Crystal record: Pd3Sb4 (C2/m)

This crystal was built from Ni3Sb4 (C2/m; itself made from Ni3Sn4 by substitution) by replacing Ni by Pd.

How was it computed?
Structure relaxed by PBEsol in the program VASP. Relaxed separately: the machine-learned potential SevenNet-0.

Computing times, on virtual CPUs of a shared server
Method | k-points | One run
PBEsol (VASP) | 9×9×7 | 2.2 min on 4 CPUs
SevenNet-0 | n/a | under 1 s on 1 CPU
One run is the wall time to compute the 7-atom cell from scratch, at fixed geometry with those k-points, plus any analysis of its bands, orbitals and charges, which differs between methods.

The density of states is a broadened average over interpolated bands, and can be 20% or more from the value at the Fermi level itself.

Where are the atoms?
The crystal is monoclinic (C2/m). Its primitive cell in extended XYZ format, in Å:
7
Lattice="6.3673 -2.1113 -0.1266 6.3673 2.1113 -0.1266 -1.5123 0 5.4998" pbc="T T T"
Pd 0 0 0
Pd 8.828 0 3.547
Pd 2.395 0 1.7
Sb 6.785 0 1.602
Sb 4.437 0 3.644
Sb 10.275 0 0.805
Sb 0.947 0 4.442

What is known of its stability?
At 0 K, SevenNet-0 finds no imaginary vibration in a supercell of 56 atoms.

What does the calculation predict?
Property | PBEsol | SevenNet-0
Formation energy (eV/atom) | −0.369 | −0.394
Volume per atom (Å³) | 21.01 | 22.04
Bulk modulus (GPa) | n/a | 84
Density of states within 0.4 eV of E_F (states/eV per atom) | 0.45 | n/a

It has no band gap in PBEsol, and the states at the Fermi level are mainly Pd d and Sb p.